Relaxed structures: PbGe2

In PbGe2, a fraction x of the Ge atoms was replaced by Si. Every composition used one cell of 12 atoms with 8 of these sites, and the atoms and the lattice relaxed.

PbSi2 (P-6m2), relaxed in PBE (VASP):
{"group": "P-6m2", "cell": {"a": 4.201, "c": 21.088}, "sites": [["Pb", "2g", 0, 0, 0.0714], ["Pb", "2g", 0, 0, 0.3939], ["Si", "2g", 0, 0, 0.2652], ["Si", "2h", "1/3", "2/3", 0.121], ["Si", "2h", "1/3", "2/3", 0.2336], ["Si", "2h", "1/3", "2/3", 0.4444]]}
